Relaxed structures: Ag5CuSn2

One point defect at a time was put into Ag5CuSn2: Cu vacancy; Ag vacancy (site 2 of 5). The perfect cell has 32 atoms. Its lattice was held, and the atoms relaxed.

Ag5CuSn2 (Fmm2), relaxed in PBEsol:
{"group": "Fmm2", "cell": {"a": 9.352, "b": 11.852, "c": 10.101}, "sites": [["Ag", "4a", 0, 0, 0.0944], ["Ag", "4a", 0, 0, 0.5858], ["Ag", "8b", 0.25, 0.25, 0.4113], ["Ag", "8c", 0, 0.125, 0.8346], ["Ag", "16e", 0.246, 0.1257, 0.1689], ["Cu", "8c", 0, 0.1246, 0.3308], ["Sn", "8c", 0, 0.2484, 0.5837], ["Sn", "8d", 0.2386, 0, 0.4118]]}

A neutral Cu vacancy in Ag5CuSn2 (Fmm2), 32-atom cell, relaxed in r2SCAN:
31
Lattice="0 6.0079 -5.0988 0 6.0079 5.0988 9.4385 0 0" pbc="T T T"
Sn 2.541 5.984 -4.151
Sn 6.898 5.984 -4.151
Ag 0 7.437 -3.453
Ag 0 4.479 -3.432
Cu 4.719 7.651 -3.408
Ag 2.381 4.485 -1.718
Ag 7.058 4.485 -1.718
Ag 2.397 7.5 -1.719
Ag 7.041 7.5 -1.719
Ag 4.719 5.978 -1.068
Sn 0 3.015 -0.858
Sn 4.719 3.008 -0.87
Ag 0 6.022 -0.868
Sn 0 9.01 -0.937
Sn 4.719 9.004 -0.844
Ag 2.325 3.011 0.93
Ag 7.113 3.011 0.93
Sn 2.245 6.007 0.921
Sn 7.193 6.007 0.921
Ag 2.332 8.99 0.89
Ag 7.106 8.99 0.89
Ag 4.719 4.505 1.678
Cu 0 4.556 1.739
Cu 0 7.471 1.742
Ag 4.719 7.497 1.671
Ag 2.358 4.517 3.411
Ag 7.08 4.517 3.411
Ag 2.331 7.536 3.385
Ag 7.107 7.536 3.385
Ag 0 6.012 4.155
Ag 4.719 6.035 4.229

A neutral Cu vacancy in Ag5CuSn2 (Fmm2), 32-atom cell, relaxed in PBEsol:
31
Lattice="0 5.9261 -5.0504 0 5.9261 5.0504 9.3519 0 0" pbc="T T T"
Sn 2.51 5.897 -4.126
Sn 6.842 5.897 -4.126
Ag 0 4.428 -3.387
Ag 0 7.349 -3.407
Cu 4.676 7.537 -3.366
Ag 2.358 4.425 -1.704
Ag 6.994 4.425 -1.704
Ag 2.377 7.406 -1.708
Ag 6.975 7.406 -1.708
Ag 4.676 5.908 -1.035
Sn 4.676 2.977 -0.872
Ag 0 5.939 -0.853
Sn 0 8.885 -0.904
Sn 0 2.972 -0.838
Sn 4.676 8.896 -0.808
Ag 2.313 2.965 0.911
Ag 7.039 2.965 0.911
Sn 2.247 5.923 0.889
Sn 7.105 5.923 0.889
Ag 2.307 8.867 0.886
Ag 7.044 8.867 0.886
Ag 4.676 4.439 1.67
Cu 0 4.492 1.719
Cu 0 7.364 1.722
Ag 4.676 7.393 1.662
Ag 2.332 4.45 3.368
Ag 7.02 4.45 3.368
Ag 2.307 7.426 3.351
Ag 7.045 7.426 3.351
Ag 0 5.927 4.123
Ag 4.676 5.958 4.185

A neutral Ag vacancy (site 2 of 5) in Ag5CuSn2 (Fmm2), 32-atom cell, relaxed in r2SCAN:
{"group": "Amm2", "cell": {"a": 9.439, "b": 12.016, "c": 10.198}, "sites": [["Ag", "2a", 0, 0, 0.0891], ["Ag", "2a", 0, 0, 0.5897], ["Ag", "2b", 0.5, 0, 0.0902], ["Ag", "4d", 0, 0.126, 0.8355], ["Ag", "4e", 0.5, 0.1227, 0.3407], ["Ag", "8f", 0.245, 0.1256, 0.167], ["Ag", "8f", 0.2503, 0.249, 0.4103], ["Ag", "8f", 0.2603, 0.1224, 0.6662], ["Cu", "4d", 0, 0.1182, 0.3285], ["Cu", "4e", 0.5, 0.1325, 0.8344], ["Sn", "4c", 0.2384, 0, 0.4117], ["Sn", "4c", 0.27, 0, 0.9068], ["Sn", "4d", 0, 0.2463, 0.5834], ["Sn", "4e", 0.5, 0.2496, 0.5902]]}

A neutral Ag vacancy (site 2 of 5) in Ag5CuSn2 (Fmm2), 32-atom cell, relaxed in PBEsol:
{"group": "Amm2", "cell": {"a": 9.352, "b": 11.852, "c": 10.101}, "sites": [["Ag", "2a", 0, 0, 0.0906], ["Ag", "2a", 0, 0, 0.5877], ["Ag", "2b", 0.5, 0, 0.0878], ["Ag", "4d", 0, 0.1261, 0.8345], ["Ag", "4e", 0.5, 0.1237, 0.3371], ["Ag", "8f", 0.2454, 0.1259, 0.1676], ["Ag", "8f", 0.251, 0.2493, 0.4107], ["Ag", "8f", 0.2592, 0.1225, 0.6672], ["Cu", "4d", 0, 0.1188, 0.3295], ["Cu", "4e", 0.5, 0.1278, 0.8335], ["Sn", "4c", 0.2418, 0, 0.4137], ["Sn", "4c", 0.2654, 0, 0.9096], ["Sn", "4d", 0, 0.2466, 0.5822], ["Sn", "4e", 0.5, 0.2474, 0.5885]]}
